Relaxed structures: Ag2ZnSiSe4

Films of Ag2ZnSiSe4 with (100) faces were cut to different thicknesses. Each has the bulk's composition, and bare surfaces. The in-plane lattice was held at the bulk's, and all atoms relaxed.

The (100) surface of Ag2ZnSiSe4 (I-4), 6.0 Å film, relaxed in PBE (VASP):
16
Lattice="11.0358 0 0 0 6.0055 0 0 0 18.8276" pbc="T T F"
Se 3.969 4.841 6.276
Se 1.455 1.378 6.616
Ag 4.703 3.043 7.846
Si 2.78 5.947 7.78
Zn 0.735 2.821 8.32
Ag 8.412 5.956 8.679
Se 4.184 1.04 9.387
Se 9.702 1.962 9.441
Se 6.87 4.119 9.434
Se 1.352 4.889 9.394
Ag 2.894 3.052 10.148
Zn 6.252 0.182 10.507
Si 8.297 3.061 11.047
Ag 10.221 5.966 10.982
Se 6.973 1.625 12.212
Se 9.487 4.167 12.551

The (100) surface of Ag2ZnSiSe4 (I-4), 9.0 Å film, relaxed in PBE (VASP):
24
Lattice="11.0358 0 0 0 6.0055 0 0 0 21.8304" pbc="T T F"
Se 4.049 4.94 6.243
Se 1.347 1.235 6.581
Ag 4.708 3.153 7.817
Si 2.827 5.973 7.777
Zn 0.927 2.826 8.194
Ag 8.364 5.982 8.962
Se 4.109 1.23 9.32
Se 9.696 2.002 9.381
Se 1.495 4.765 9.354
Se 6.767 4.218 9.588
Zn 5.575 0 10.915
Ag 10.658 0 10.915
Ag 2.809 3.003 10.915
Si 8.257 3.003 10.915
Se 6.767 1.787 12.242
Se 9.696 4.003 12.449
Se 1.495 1.241 12.477
Se 4.109 4.776 12.51
Ag 8.364 0.023 12.868
Zn 0.927 3.179 13.637
Ag 4.708 2.852 14.013
Si 2.827 0.032 14.053
Se 1.347 4.77 15.25
Se 4.049 1.065 15.588

The (100) surface of Ag2ZnSiSe4 (I-4), 12.0 Å film, relaxed in PBE (VASP):
32
Lattice="11.0358 0 0 0 6.0055 0 0 0 24.8331" pbc="T T F"
Se 4.068 4.936 6.216
Se 1.393 1.287 6.567
Si 2.834 5.968 7.738
Ag 4.686 3.145 7.803
Zn 0.856 2.794 8.237
Ag 8.39 5.933 9.122
Se 4.147 1.191 9.299
Se 1.461 4.795 9.296
Se 9.655 2.039 9.401
Se 6.747 4.152 9.647
Ag 2.803 2.994 10.701
Ag 10.818 0.16 10.91
Zn 5.585 5.976 10.92
Si 8.257 3.01 11.003
Se 6.999 1.518 12.274
Se 9.587 4.324 12.369
Se 4.069 4.684 12.464
Se 1.481 1.485 12.559
Si 2.739 5.998 13.83
Ag 5.3 2.842 13.923
Zn 0.067 3.032 13.913
Ag 8.321 0.009 14.132
Se 1.229 4.856 15.186
Se 4.137 0.963 15.433
Se 9.665 1.812 15.535
Se 6.979 4.213 15.537
Ag 2.872 3.075 15.712
Zn 6.374 0.208 16.596
Ag 10.204 5.863 17.031
Si 8.352 3.04 17.095
Se 6.911 1.716 18.266
Se 9.586 4.072 18.617

The (100) surface of Ag2ZnSiSe4 (I-4), 15.0 Å film, relaxed in PBE (VASP):
40
Lattice="11.0358 0 0 0 6.0055 0 0 0 27.8358" pbc="T T F"
Se 4.106 4.964 6.24
Se 1.369 1.238 6.574
Ag 4.703 3.137 7.795
Si 2.841 5.963 7.761
Zn 0.875 2.794 8.212
Ag 8.372 5.947 9.073
Se 4.096 1.231 9.326
Se 9.648 2.048 9.343
Se 1.523 4.744 9.33
Se 6.738 4.173 9.634
Ag 10.814 0.145 10.807
Ag 2.775 2.957 10.893
Zn 5.528 5.979 10.904
Si 8.26 3.008 10.959
Se 6.983 1.538 12.217
Se 9.629 4.291 12.322
Se 4.079 4.721 12.521
Se 1.4 1.383 12.611
Si 2.746 0 13.918
Ag 8.346 0 13.918
Zn 0.057 3.003 13.918
Ag 5.534 3.003 13.918
Se 1.4 4.622 15.224
Se 4.079 1.284 15.315
Se 9.629 1.715 15.514
Se 6.983 4.467 15.619
Zn 5.528 0.026 16.932
Ag 2.775 3.049 16.943
Si 8.26 2.997 16.877
Ag 10.814 5.86 17.028
Se 6.738 1.832 18.202
Se 1.523 1.261 18.506
Se 9.648 3.958 18.493
Se 4.096 4.775 18.51
Ag 8.372 0.058 18.763
Zn 0.875 3.212 19.624
Ag 4.703 2.868 20.041
Si 2.841 0.042 20.075
Se 1.369 4.767 21.262
Se 4.106 1.042 21.596
